Relaxed structures: Sn3Ge3Si2

In Sn3Ge3Si2, one Si atom in 8 (next to 2 Ge and 2 Sn) was replaced by C, Mn or As. All runs used one cell of 32 atoms, in which the atoms and the lattice relaxed.

Sn3Ge3Si2 (Pmm2), relaxed in vdW-DF-cx (VASP):
{"group": "Pmm2", "cell": {"a": 4.204, "b": 4.248, "c": 12.013}, "sites": [["Ge", "1a", 0, 0, 0.5111], ["Ge", "1b", 0, 0.5, 0.6259], ["Ge", "1c", 0.5, 0, 0.3952], ["Si", "1a", 0, 0, 0.99], ["Si", "1d", 0.5, 0.5, 0.7361], ["Sn", "1b", 0, 0.5, 0.1145], ["Sn", "1c", 0.5, 0, 0.8622], ["Sn", "1d", 0.5, 0.5, 0.2651]]}

Sn3Ge3Si2 (Pmm2), relaxed in HSE12s (our DFT code):
{"group": "Pmm2", "cell": {"a": 4.2, "b": 4.201, "c": 11.934}, "sites": [["Ge", "1a", 0, 0, 0.51], ["Ge", "1b", 0, 0.5, 0.626], ["Ge", "1c", 0.5, 0, 0.3955], ["Si", "1a", 0, 0, 0.9897], ["Si", "1d", 0.5, 0.5, 0.7357], ["Sn", "1b", 0, 0.5, 0.1155], ["Sn", "1c", 0.5, 0, 0.8633], ["Sn", "1d", 0.5, 0.5, 0.2643]]}

C substituting for Si (next to 2 Ge and 2 Sn) in Sn3Ge3Si2 (Pmm2), 1 in 8, relaxed in r2SCAN (our DFT code):
{"group": "Fmm2", "cell": {"a": 8.366, "b": 16.577, "c": 23.703}, "sites": [["C", "4a", 0, 0, 0.0078], ["Ge", "8b", 0.25, 0.25, 0.174], ["Ge", "8c", 0, 0.1086, 0.056], ["Ge", "8c", 0, 0.1267, 0.5619], ["Ge", "8d", 0.2477, 0, 0.6772], ["Ge", "16e", 0.2475, 0.122, 0.117], ["Si", "4a", 0, 0, 0.5071], ["Si", "8c", 0, 0.2444, 0.0073], ["Si", "16e", 0.2455, 0.1225, 0.8825], ["Sn", "4a", 0, 0, 0.2416], ["Sn", "4a", 0, 0, 0.7431], ["Sn", "8b", 0.25, 0.25, 0.444], ["Sn", "8c", 0, 0.1221, 0.3202], ["Sn", "8c", 0, 0.1263, 0.8178], ["Sn", "8c", 0, 0.2487, 0.2414], ["Sn", "8d", 0.2249, 0, 0.9513]]}

C substituting for Si (next to 2 Ge and 2 Sn) in Sn3Ge3Si2 (Pmm2), 1 in 8, relaxed in PBEsol (our DFT code):
{"group": "Fmm2", "cell": {"a": 8.383, "b": 16.359, "c": 23.82}, "sites": [["C", "4a", 0, 0, 0.2423], ["Ge", "8b", 0.25, 0.25, 0.0765], ["Ge", "8c", 0, 0.1078, 0.1945], ["Ge", "8c", 0, 0.1269, 0.6883], ["Ge", "8d", 0.247, 0, 0.5733], ["Ge", "16e", 0.247, 0.1222, 0.1341], ["Si", "4a", 0, 0, 0.7432], ["Si", "8c", 0, 0.2438, 0.2423], ["Si", "16e", 0.2453, 0.1219, 0.367], ["Sn", "4a", 0, 0, 0.0097], ["Sn", "4a", 0, 0, 0.5076], ["Sn", "8b", 0.25, 0.25, 0.305], ["Sn", "8c", 0, 0.1215, 0.9282], ["Sn", "8c", 0, 0.1272, 0.4311], ["Sn", "8c", 0, 0.2478, 0.0099], ["Sn", "8d", 0.2235, 0, 0.2972]]}

C substituting for Si (next to 2 Ge and 2 Sn) in Sn3Ge3Si2 (Pmm2), 1 in 8, relaxed in r2SCAN+rVV10 (our DFT code):
{"group": "Fmm2", "cell": {"a": 8.337, "b": 16.514, "c": 23.608}, "sites": [["C", "4a", 0, 0, 0.2421], ["Ge", "8b", 0.25, 0.25, 0.0761], ["Ge", "8c", 0, 0.1085, 0.194], ["Ge", "8c", 0, 0.1267, 0.6881], ["Ge", "8d", 0.2475, 0, 0.5728], ["Ge", "16e", 0.2474, 0.122, 0.133], ["Si", "4a", 0, 0, 0.7429], ["Si", "8c", 0, 0.2442, 0.2425], ["Si", "16e", 0.2455, 0.1225, 0.3675], ["Sn", "4a", 0, 0, 0.0086], ["Sn", "4a", 0, 0, 0.5069], ["Sn", "8b", 0.25, 0.25, 0.3059], ["Sn", "8c", 0, 0.122, 0.9298], ["Sn", "8c", 0, 0.1265, 0.4323], ["Sn", "8c", 0, 0.2486, 0.0087], ["Sn", "8d", 0.2246, 0, 0.2986]]}

C substituting for Si (next to 2 Ge and 2 Sn) in Sn3Ge3Si2 (Pmm2), 1 in 8, relaxed in HSE12s (our DFT code):
{"group": "Fmm2", "cell": {"a": 8.361, "b": 16.535, "c": 23.636}, "sites": [["C", "4a", 0, 0, 0.0074], ["Ge", "8b", 0.25, 0.25, 0.1745], ["Ge", "8c", 0, 0.1081, 0.0558], ["Ge", "8c", 0, 0.127, 0.5619], ["Ge", "8d", 0.2476, 0, 0.6777], ["Ge", "16e", 0.2474, 0.1219, 0.117], ["Si", "4a", 0, 0, 0.507], ["Si", "8c", 0, 0.2441, 0.0067], ["Si", "16e", 0.2455, 0.1226, 0.8823], ["Sn", "4a", 0, 0, 0.2416], ["Sn", "4a", 0, 0, 0.7433], ["Sn", "8b", 0.25, 0.25, 0.4438], ["Sn", "8c", 0, 0.1218, 0.3202], ["Sn", "8c", 0, 0.1261, 0.8179], ["Sn", "8c", 0, 0.2489, 0.2418], ["Sn", "8d", 0.2242, 0, 0.9513]]}

Mn substituting for Si (next to 2 Ge and 2 Sn) in Sn3Ge3Si2 (Pmm2), 1 in 8, spin-polarized, relaxed in r2SCAN (our DFT code):
{"group": "Fmm2", "cell": {"a": 8.444, "b": 16.814, "c": 23.957}, "sites": [["Ge", "8b", 0.25, 0.25, 0.0727], ["Ge", "8c", 0, 0.1217, 0.6875], ["Ge", "8c", 0, 0.1346, 0.1912], ["Ge", "8d", 0.2465, 0, 0.0751], ["Ge", "16e", 0.247, 0.1265, 0.1317], ["Mn", "4a", 0, 0, 0.2327], ["Si", "4a", 0, 0, 0.7431], ["Si", "8c", 0, 0.2429, 0.7428], ["Si", "16e", 0.2484, 0.1236, 0.3692], ["Sn", "4a", 0, 0, 0.0081], ["Sn", "4a", 0, 0, 0.5112], ["Sn", "8b", 0.25, 0.25, 0.3063], ["Sn", "8c", 0, 0.124, 0.4326], ["Sn", "8c", 0, 0.1248, 0.9307], ["Sn", "8c", 0, 0.2491, 0.0081], ["Sn", "8d", 0.2441, 0, 0.3038]]}

Mn substituting for Si (next to 2 Ge and 2 Sn) in Sn3Ge3Si2 (Pmm2), 1 in 8, spin-polarized, relaxed in PBEsol (our DFT code):
{"group": "Fmm2", "cell": {"a": 8.425, "b": 16.74, "c": 23.813}, "sites": [["Ge", "8b", 0.25, 0.25, 0.073], ["Ge", "8c", 0, 0.121, 0.6875], ["Ge", "8c", 0, 0.1343, 0.1929], ["Ge", "8d", 0.2458, 0, 0.0755], ["Ge", "16e", 0.2461, 0.1262, 0.1324], ["Mn", "4a", 0, 0, 0.2301], ["Si", "4a", 0, 0, 0.7438], ["Si", "8c", 0, 0.2418, 0.7434], ["Si", "16e", 0.2467, 0.1225, 0.3687], ["Sn", "4a", 0, 0, 0.0082], ["Sn", "4a", 0, 0, 0.5119], ["Sn", "8b", 0.25, 0.25, 0.3068], ["Sn", "8c", 0, 0.1237, 0.4328], ["Sn", "8c", 0, 0.1238, 0.9296], ["Sn", "8c", 0, 0.2483, 0.008], ["Sn", "8d", 0.2371, 0, 0.3014]]}

Mn substituting for Si (next to 2 Ge and 2 Sn) in Sn3Ge3Si2 (Pmm2), 1 in 8, spin-polarized, relaxed in r2SCAN+rVV10 (our DFT code):
{"group": "Fmm2", "cell": {"a": 8.412, "b": 16.755, "c": 23.853}, "sites": [["Ge", "8b", 0.25, 0.25, 0.1773], ["Ge", "8c", 0, 0.1214, 0.5625], ["Ge", "8c", 0, 0.1351, 0.0586], ["Ge", "8d", 0.246, 0, 0.1747], ["Ge", "16e", 0.2468, 0.1266, 0.1183], ["Mn", "4a", 0, 0, 0.0184], ["Si", "4a", 0, 0, 0.5068], ["Si", "8c", 0, 0.2424, 0.5071], ["Si", "16e", 0.2479, 0.1234, 0.8808], ["Sn", "4a", 0, 0, 0.2419], ["Sn", "4a", 0, 0, 0.7384], ["Sn", "8b", 0.25, 0.25, 0.4435], ["Sn", "8c", 0, 0.1238, 0.8171], ["Sn", "8c", 0, 0.1246, 0.3195], ["Sn", "8c", 0, 0.2489, 0.2419], ["Sn", "8d", 0.2426, 0, 0.9467]]}

As substituting for Si (next to 2 Ge and 2 Sn) in Sn3Ge3Si2 (Pmm2), 1 in 8, relaxed in r2SCAN (our DFT code):
{"group": "Fmm2", "cell": {"a": 8.466, "b": 16.941, "c": 23.872}, "sites": [["As", "4a", 0, 0, 0.2419], ["Ge", "8b", 0.25, 0.25, 0.0731], ["Ge", "8c", 0, 0.1247, 0.6877], ["Ge", "8c", 0, 0.1311, 0.186], ["Ge", "8d", 0.2485, 0, 0.0733], ["Ge", "16e", 0.2488, 0.1251, 0.6301], ["Si", "4a", 0, 0, 0.741], ["Si", "8c", 0, 0.2477, 0.7425], ["Si", "16e", 0.2485, 0.1259, 0.37], ["Sn", "4a", 0, 0, 0.0073], ["Sn", "4a", 0, 0, 0.5087], ["Sn", "8b", 0.25, 0.25, 0.3058], ["Sn", "8c", 0, 0.1247, 0.4335], ["Sn", "8c", 0, 0.1251, 0.9323], ["Sn", "8c", 0, 0.2495, 0.0079], ["Sn", "8d", 0.2431, 0, 0.808]]}

As substituting for Si (next to 2 Ge and 2 Sn) in Sn3Ge3Si2 (Pmm2), 1 in 8, relaxed in PBEsol (our DFT code):
{"group": "Fmm2", "cell": {"a": 8.464, "b": 16.889, "c": 23.765}, "sites": [["As", "4a", 0, 0, 0.242], ["Ge", "8b", 0.25, 0.25, 0.0734], ["Ge", "8c", 0, 0.1248, 0.6876], ["Ge", "8c", 0, 0.1305, 0.1858], ["Ge", "8d", 0.2485, 0, 0.0733], ["Ge", "16e", 0.2486, 0.1249, 0.6303], ["Si", "4a", 0, 0, 0.741], ["Si", "8c", 0, 0.248, 0.7426], ["Si", "16e", 0.2485, 0.126, 0.37], ["Sn", "4a", 0, 0, 0.0073], ["Sn", "4a", 0, 0, 0.5087], ["Sn", "8b", 0.25, 0.25, 0.3056], ["Sn", "8c", 0, 0.1248, 0.4334], ["Sn", "8c", 0, 0.1251, 0.9321], ["Sn", "8c", 0, 0.2495, 0.0081], ["Sn", "8d", 0.2428, 0, 0.808]]}

As substituting for Si (next to 2 Ge and 2 Sn) in Sn3Ge3Si2 (Pmm2), 1 in 8, relaxed in vdW-DF-cx (VASP):
{"group": "Fmm2", "cell": {"a": 8.516, "b": 17.012, "c": 23.931}, "sites": [["As", "4a", 0, 0, 0.0079], ["Ge", "8b", 0.25, 0.25, 0.1772], ["Ge", "8c", 0, 0.1246, 0.562], ["Ge", "8c", 0, 0.1311, 0.0638], ["Ge", "8d", 0.2481, 0, 0.1771], ["Ge", "16e", 0.2486, 0.125, 0.6198], ["Si", "4a", 0, 0, 0.5085], ["Si", "8c", 0, 0.2476, 0.507], ["Si", "16e", 0.2481, 0.1259, 0.8799], ["Sn", "4a", 0, 0, 0.2433], ["Sn", "4a", 0, 0, 0.7415], ["Sn", "8b", 0.25, 0.25, 0.4441], ["Sn", "8c", 0, 0.1247, 0.8164], ["Sn", "8c", 0, 0.125, 0.3181], ["Sn", "8c", 0, 0.2493, 0.2425], ["Sn", "8d", 0.2435, 0, 0.4419]]}

As substituting for Si (next to 2 Ge and 2 Sn) in Sn3Ge3Si2 (Pmm2), 1 in 8, relaxed in r2SCAN+rVV10 (our DFT code):
{"group": "Fmm2", "cell": {"a": 8.44, "b": 16.874, "c": 23.754}, "sites": [["As", "4a", 0, 0, 0.2418], ["Ge", "8b", 0.25, 0.25, 0.0734], ["Ge", "8c", 0, 0.1247, 0.6875], ["Ge", "8c", 0, 0.1309, 0.1859], ["Ge", "8d", 0.2484, 0, 0.0734], ["Ge", "16e", 0.2488, 0.125, 0.6302], ["Si", "4a", 0, 0, 0.7409], ["Si", "8c", 0, 0.2478, 0.7424], ["Si", "16e", 0.2485, 0.1259, 0.37], ["Sn", "4a", 0, 0, 0.0073], ["Sn", "4a", 0, 0, 0.5089], ["Sn", "8b", 0.25, 0.25, 0.3057], ["Sn", "8c", 0, 0.1247, 0.4336], ["Sn", "8c", 0, 0.1252, 0.9323], ["Sn", "8c", 0, 0.2495, 0.0081], ["Sn", "8d", 0.2429, 0, 0.8079]]}

As substituting for Si (next to 2 Ge and 2 Sn) in Sn3Ge3Si2 (Pmm2), 1 in 8, relaxed in HSE06 (our DFT code):
{"group": "Fmm2", "cell": {"a": 8.431, "b": 16.981, "c": 23.897}, "sites": [["As", "4a", 0, 0, 0.0081], ["Ge", "8b", 0.25, 0.25, 0.1771], ["Ge", "8c", 0, 0.1246, 0.562], ["Ge", "8c", 0, 0.1312, 0.0633], ["Ge", "8d", 0.2484, 0, 0.1768], ["Ge", "16e", 0.2489, 0.1253, 0.6201], ["Si", "4a", 0, 0, 0.5087], ["Si", "8c", 0, 0.2475, 0.5073], ["Si", "16e", 0.2486, 0.1259, 0.8801], ["Sn", "4a", 0, 0, 0.2432], ["Sn", "4a", 0, 0, 0.7417], ["Sn", "8b", 0.25, 0.25, 0.444], ["Sn", "8c", 0, 0.1248, 0.8164], ["Sn", "8c", 0, 0.125, 0.3176], ["Sn", "8c", 0, 0.2495, 0.2427], ["Sn", "8d", 0.2439, 0, 0.4417]]}
